Relaxed structures: SnTeS4

Sheets with different numbers of (001) layers were taken from layered SnTeS4, stacked as in the bulk. Indices refer to the conventional cell of the ordered crystal (Pmn21). Each sheet stands free in vacuum, and its atoms and in-plane lattice relaxed.

A sheet of SnTeS4 (Pmn21), 1 layer, relaxed in r2SCAN+D3(BJ):
6
Lattice="6.4741 0 0 0 3.7206 0 0 0 16.0943" pbc="T T F"
S 1.542 0 6.524
S 4.93 1.86 6.564
Sn 5.938 0 8.046
Te 2.701 1.86 8.046
S 0.472 1.86 9.527
S 3.86 0 9.568

A sheet of SnTeS4 (Pmn21), 1 layer, relaxed in rVV10:
6
Lattice="6.5832 0 0 0 3.7894 0 0 0 16.0943" pbc="T T F"
S 1.573 0 6.495
S 5.012 1.895 6.533
Sn 6.038 0 8.046
Te 2.746 1.895 8.046
S 3.92 0 9.597
S 0.481 1.895 9.558

A sheet of SnTeS4 (Pmn21), 2 layers, relaxed in r2SCAN+D3(BJ):
12
Lattice="6.4758 0 0 0 3.7221 0 0 0 21.9455" pbc="T T F"
S 1.536 0 6.466
S 4.929 1.861 6.509
Sn 5.935 0 7.99
Te 2.696 1.861 7.986
S 3.852 0 9.508
S 0.472 1.861 9.469
S 4.934 1.861 12.437
S 1.551 0 12.471
Te 3.78 0 13.958
Sn 0.542 1.861 13.951
S 6.01 0 15.434
S 2.618 1.861 15.478

A sheet of SnTeS4 (Pmn21), 2 layers, relaxed in rVV10:
12
Lattice="6.5948 0 0 0 3.7962 0 0 0 21.9455" pbc="T T F"
S 1.567 0 6.472
S 5.023 1.898 6.517
Sn 6.046 0 8.03
Te 2.747 1.898 8.017
S 0.488 1.898 9.54
S 3.916 0 9.572
S 1.583 0 12.399
S 5.015 1.898 12.372
Te 3.848 0 13.928
Sn 0.551 1.898 13.91
S 6.12 0 15.426
S 2.665 1.898 15.472

A sheet of SnTeS4 (Pmn21), 3 layers, relaxed in r2SCAN+D3(BJ):
18
Lattice="6.4754 0 0 0 3.7223 0 0 0 27.7968" pbc="T T F"
S 1.542 0 6.41
S 4.935 1.861 6.454
Sn 5.941 0 7.936
Te 2.702 1.861 7.93
S 0.478 1.861 9.415
S 3.857 0 9.453
S 1.548 0 12.415
S 4.935 1.861 12.378
Te 3.779 0 13.898
Sn 0.542 1.861 13.895
S 6.004 0 15.376
S 2.621 1.861 15.418
S 1.541 0 18.344
S 4.924 1.861 18.377
Sn 5.932 0 19.856
Te 2.695 1.861 19.865
S 0.465 1.861 21.34
S 3.858 0 21.384

A sheet of SnTeS4 (Pmn21), 3 layers, relaxed in rVV10:
18
Lattice="6.5998 0 0 0 3.7992 0 0 0 27.7968" pbc="T T F"
S 1.573 0 6.464
S 5.033 1.9 6.51
Sn 6.056 0 8.021
Te 2.755 1.9 8.008
S 0.494 1.9 9.53
S 3.923 0 9.562
S 5.025 1.9 12.348
S 1.579 0 12.382
Te 3.852 0 13.899
Sn 0.552 1.9 13.894
S 6.116 0 15.408
S 2.676 1.9 15.448
S 1.578 0 18.234
S 5.013 1.9 18.26
Sn 6.045 0 19.771
Te 2.746 1.9 19.789
S 3.93 0 21.331
S 0.472 1.9 21.285

A sheet of SnTeS4 (Pmn21), 4 layers, relaxed in r2SCAN+D3(BJ) (doubtful):
24
Lattice="6.4813 0 0 0 3.7242 0 0 0 33.648" pbc="T T F"
S 1.54 0 6.439
S 4.937 1.862 6.483
Sn 5.944 0 7.964
Te 2.702 1.862 7.956
S 0.477 1.862 9.441
S 3.858 0 9.477
S 1.549 0 12.396
S 4.94 1.862 12.36
Te 3.782 0 13.877
Sn 0.542 1.862 13.874
S 6.008 0 15.351
S 2.622 1.862 15.394
S 1.54 0 18.255
S 4.93 1.862 18.291
Sn 5.938 0 19.768
Te 2.697 1.862 19.771
S 0.471 1.862 21.246
S 3.858 0 21.288
S 1.552 0 24.202
S 4.936 1.862 24.17
Te 3.781 0 25.691
Sn 0.542 1.862 25.68
S 6.014 0 27.162
S 2.617 1.862 27.207

A sheet of SnTeS4 (Pmn21), 4 layers, relaxed in rVV10:
24
Lattice="6.6039 0 0 0 3.8009 0 0 0 33.648" pbc="T T F"
S 1.571 0 6.469
S 5.034 1.9 6.515
Sn 6.058 0 8.026
Te 2.754 1.9 8.012
S 0.493 1.9 9.533
S 3.923 0 9.564
S 5.027 1.9 12.343
S 1.578 0 12.377
Te 3.853 0 13.893
Sn 0.55 1.9 13.888
S 6.117 0 15.401
S 2.677 1.9 15.44
S 1.575 0 18.207
S 5.022 1.9 18.24
Sn 6.051 0 19.751
Te 2.748 1.9 19.758
S 3.925 0 21.304
S 0.483 1.9 21.264
S 1.585 0 24.109
S 5.022 1.9 24.084
Te 3.853 0 25.637
Sn 0.552 1.9 25.618
S 6.128 0 27.132
S 2.668 1.9 27.179
